Relaxed structures: In2AuSb3

In In2AuSb3, every Au atom was replaced by B or Al. Each began in the structure of In2AuSb3, and the atoms and the lattice relaxed within its symmetry.

In2BSb3 (P-3m1), unstable to distortion according to a learned potential, relaxed in r2SCAN:
{"group": "P-3m1", "cell": {"a": 3.497, "c": 13.701}, "sites": [["B", "1a", 0, 0, 0], ["In", "2d", "1/3", "2/3", 0.3062], ["Sb", "1b", 0, 0, 0.5], ["Sb", "2d", "1/3", "2/3", 0.8988]]}
